Relaxed structures: ScGe2SbTe5

In ScGe2SbTe5, every Sb atom was replaced by Ga or In. Each began in the structure of ScGe2SbTe5, and the atoms and the lattice relaxed within its symmetry.

ScGe2GaTe5 (P3m1), unstable to distortion according to a learned potential, relaxed in rev-vdW-DF2 (VASP):
{"group": "P3m1", "cell": {"a": 4.102, "c": 17.269}, "sites": [["Ga", "1a", 0, 0, 0.6668], ["Ge", "1b", "1/3", "2/3", 0.0996], ["Ge", "1c", "2/3", "1/3", 0.8849], ["Sc", "1a", 0, 0, 0.3224], ["Te", "1a", 0, 0, 0.0065], ["Te", "1b", "1/3", "2/3", 0.417], ["Te", "1b", "1/3", "2/3", 0.7941], ["Te", "1c", "2/3", "1/3", 0.219], ["Te", "1c", "2/3", "1/3", 0.5898]]}

ScGe2InTe5 (P3m1), relaxed in rev-vdW-DF2 (VASP):
{"group": "P3m1", "cell": {"a": 4.211, "c": 17.0}, "sites": [["Ge", "1b", "1/3", "2/3", 0.1009], ["Ge", "1c", "2/3", "1/3", 0.8964], ["In", "1a", 0, 0, 0.6761], ["Sc", "1a", 0, 0, 0.3175], ["Te", "1a", 0, 0, 0.004], ["Te", "1b", "1/3", "2/3", 0.4071], ["Te", "1b", "1/3", "2/3", 0.8003], ["Te", "1c", "2/3", "1/3", 0.2103], ["Te", "1c", "2/3", "1/3", 0.5874]]}

ScGe2GaTe5 (P3m1), held on the lattice of ScGe2SbTe5, relaxed in rev-vdW-DF2 (VASP):
{"group": "P3m1", "cell": {"a": 4.213, "c": 17.066}, "sites": [["Ga", "1a", 0, 0, 0.67], ["Ge", "1b", "1/3", "2/3", 0.099], ["Ge", "1c", "2/3", "1/3", 0.8883], ["Sc", "1a", 0, 0, 0.3201], ["Te", "1a", 0, 0, 0.0048], ["Te", "1b", "1/3", "2/3", 0.4119], ["Te", "1b", "1/3", "2/3", 0.7964], ["Te", "1c", "2/3", "1/3", 0.2156], ["Te", "1c", "2/3", "1/3", 0.5941]]}
